Relaxed structures: HfPb5C3Ge3

Hydrostatic pressure was applied to HfPb5C3Ge3. The atoms and the lattice relaxed at each pressure.

HfPb5C3Ge3 (P3m1), unstable to distortion according to a learned potential, relaxed in PBEsol (VASP):
{"group": "P3m1", "cell": {"a": 3.569, "c": 24.162}, "sites": [["C", "1a", 0, 0, 0.5773], ["C", "1b", "1/3", "2/3", 0.8351], ["C", "1c", "2/3", "1/3", 0.7058], ["Ge", "1a", 0, 0, 0.2392], ["Ge", "1b", "1/3", "2/3", 0.427], ["Ge", "1c", "2/3", "1/3", 0.0232], ["Hf", "1a", 0, 0, 0.3486], ["Pb", "1a", 0, 0, 0.6703], ["Pb", "1b", "1/3", "2/3", 0.5404], ["Pb", "1b", "1/3", "2/3", 0.9304], ["Pb", "1c", "2/3", "1/3", 0.1492], ["Pb", "1c", "2/3", "1/3", 0.7997]]}

HfPb5C3Ge3 (P3m1), at 2 GPa, relaxed in PBEsol (VASP):
{"group": "P3m1", "cell": {"a": 3.523, "c": 24.061}, "sites": [["C", "1a", 0, 0, 0.5773], ["C", "1b", "1/3", "2/3", 0.8358], ["C", "1c", "2/3", "1/3", 0.7062], ["Ge", "1a", 0, 0, 0.2385], ["Ge", "1b", "1/3", "2/3", 0.4269], ["Ge", "1c", "2/3", "1/3", 0.0251], ["Hf", "1a", 0, 0, 0.3478], ["Pb", "1a", 0, 0, 0.6699], ["Pb", "1b", "1/3", "2/3", 0.5395], ["Pb", "1b", "1/3", "2/3", 0.9309], ["Pb", "1c", "2/3", "1/3", 0.1484], ["Pb", "1c", "2/3", "1/3", 0.7997]]}

HfPb5C3Ge3 (P3m1), at 4 GPa, relaxed in PBEsol (VASP):
{"group": "P3m1", "cell": {"a": 3.485, "c": 23.965}, "sites": [["C", "1a", 0, 0, 0.5773], ["C", "1b", "1/3", "2/3", 0.8365], ["C", "1c", "2/3", "1/3", 0.7066], ["Ge", "1a", 0, 0, 0.238], ["Ge", "1b", "1/3", "2/3", 0.4268], ["Ge", "1c", "2/3", "1/3", 0.0263], ["Hf", "1a", 0, 0, 0.3472], ["Pb", "1a", 0, 0, 0.6695], ["Pb", "1b", "1/3", "2/3", 0.5388], ["Pb", "1b", "1/3", "2/3", 0.9314], ["Pb", "1c", "2/3", "1/3", 0.1479], ["Pb", "1c", "2/3", "1/3", 0.7998]]}

HfPb5C3Ge3 (P3m1), at 8 GPa, relaxed in PBEsol (VASP):
{"group": "P3m1", "cell": {"a": 3.421, "c": 23.795}, "sites": [["C", "1a", 0, 0, 0.5773], ["C", "1b", "1/3", "2/3", 0.8378], ["C", "1c", "2/3", "1/3", 0.7073], ["Ge", "1a", 0, 0, 0.2376], ["Ge", "1b", "1/3", "2/3", 0.4266], ["Ge", "1c", "2/3", "1/3", 0.0277], ["Hf", "1a", 0, 0, 0.3464], ["Pb", "1a", 0, 0, 0.669], ["Pb", "1b", "1/3", "2/3", 0.5375], ["Pb", "1b", "1/3", "2/3", 0.9322], ["Pb", "1c", "2/3", "1/3", 0.147], ["Pb", "1c", "2/3", "1/3", 0.7999]]}
